Relaxed structures: ZrTe2

The amount of Ti in ZrTe2 was varied, by putting it in place of one Zr atom in cells of 27 and 12 atoms. In each cell the atoms and the lattice relaxed.

Ti substituting for Zr in ZrTe2 (P-3m1), 11.1% Ti, relaxed in r2SCAN+D3(BJ) (VASP):
{"group": "R-3m", "cell": {"a": 11.879, "c": 20.126}, "sites": [["Te", "18h", 0.1073, 0.2146, 0.086], ["Te", "18h", 0.1102, 0.5551, 0.0887], ["Te", "18h", 0.111, 0.222, 0.7549], ["Ti", "3a", 0, 0, 0], ["Zr", "6c", 0, 0, 0.3342], ["Zr", "18f", 0, 0.3322, 0]]}

Ti substituting for Zr in ZrTe2 (P-3m1), 11.1% Ti, relaxed in rev-vdW-DF2 (VASP):
{"group": "R-3m", "cell": {"a": 11.736, "c": 20.007}, "sites": [["Te", "18h", 0.1074, 0.2148, 0.0884], ["Te", "18h", 0.1102, 0.5551, 0.0912], ["Te", "18h", 0.111, 0.222, 0.7574], ["Ti", "3a", 0, 0, 0], ["Zr", "6c", 0, 0, 0.3341], ["Zr", "18f", 0, 0.3325, 0]]}

Ti substituting for Zr in ZrTe2 (P-3m1), 25% Ti, relaxed in r2SCAN+D3(BJ) (VASP):
{"group": "C2/m", "cell": {"a": 13.347, "b": 7.873, "c": 9.531, "beta": 134.34}, "sites": [["Te", "4i", 0.1996, 0, 0.6672], ["Te", "4i", 0.2079, 0.5, 0.6772], ["Te", "8j", 0.0491, 0.2424, 0.8381], ["Ti", "2a", 0, 0, 0], ["Zr", "2b", 0, 0.5, 0], ["Zr", "4f", 0.25, 0.25, 0.5]]}

Ti substituting for Zr in ZrTe2 (P-3m1), 25% Ti, relaxed in rev-vdW-DF2 (VASP):
{"group": "C2/m", "cell": {"a": 13.27, "b": 7.781, "c": 9.454, "beta": 134.55}, "sites": [["Te", "4i", 0.1958, 0, 0.667], ["Te", "4i", 0.2039, 0.5, 0.6765], ["Te", "8j", 0.0528, 0.2427, 0.8383], ["Ti", "2a", 0, 0, 0], ["Zr", "2b", 0, 0.5, 0], ["Zr", "4f", 0.25, 0.25, 0.5]]}
